Crystal record: BiSb2As5Te6 (Pm)

BiSb2As5Te6 was built from Bi4Te3 (R-3m) by replacing 62.5% of the Bi by As in an ordered pattern, then replacing 66.7% of the Bi by Sb in an ordered pattern.

How was it computed?
VASP relaxed the cell in r2SCAN, with PBE PAW potentials (As, Sb, Te, Bi_d), a 450 eV cutoff, Gaussian smearing of 0.02 eV. A copy was also relaxed with the hybrid HSE06 (VASP) and PBEsol (VASP).

Computing times, on virtual CPUs of a shared Intel Xeon server
Method | k-points | One run
r2SCAN (VASP) | 7×4×2 | 3.9 min on 4 CPUs
PBEsol (VASP) | 7×4×2 | 5.7 min on 1 CPU
revTPSS (VASP) | 7×4×2 | 18 min on 1 CPU
SCAN+rVV10 (VASP) | 7×4×2 | 2.7 min on 6 CPUs
LC-ωPBE (VASP) | 4×2×1 | 8.3 min on 4 CPUs
HSE06 (VASP) | 4×2×1 | 2.5 min on 12 CPUs
One run is the wall time to compute the 14-atom cell from scratch, at fixed geometry with those k-points, plus any analysis of its bands, orbitals and charges, which differs between methods. Semilocal runs correct the energies, forces and stresses of HSE06 (VASP) for a coarse k-mesh, and a single run's time leaves them out.

Where are the atoms?
The crystal is monoclinic (Pm). Its primitive cell in extended XYZ format, in Å:
14
Lattice="0 -4.141 0 -7.1326 0 -0.0637 -2.5174 0 -14.1089" pbc="T T T"
Te -0.051 0 -0.013
Te -3.527 -2.07 -0.219
Te -4.843 0 -10.455
Te -8.504 -2.07 -10.537
Te -4.811 0 -3.477
Te -1.165 -2.07 -3.592
As -5.945 -2.07 -7.892
As -2.484 0 -7.794
As -5.885 -2.07 -1.73
As -2.437 0 -2.215
As -3.658 -2.07 -11.868
Sb -3.654 -2.07 -6.421
Sb -7.32 0 -12.414
Bi -7.182 0 -6.44

What does the calculation predict?
Property | Method and value
Formation energy (eV/atom) | r2SCAN gives 0.000, HSE06 gives 0.005, PBEsol gives −0.020
Volume per atom (Å³) | r2SCAN gives 29.72, HSE06 gives 28.90, PBEsol gives 27.51

It has no band gap in r2SCAN. It has none in HSE06 either.

What is known of its stability?
At 0 K, the machine-learned potential MACE-MPA-0 finds no imaginary vibration in a supercell of 28 atoms. Its r2SCAN energy of mixing from Bi3As5Te6 and Sb3As5Te6 in the Pm structure is +6 meV/atom.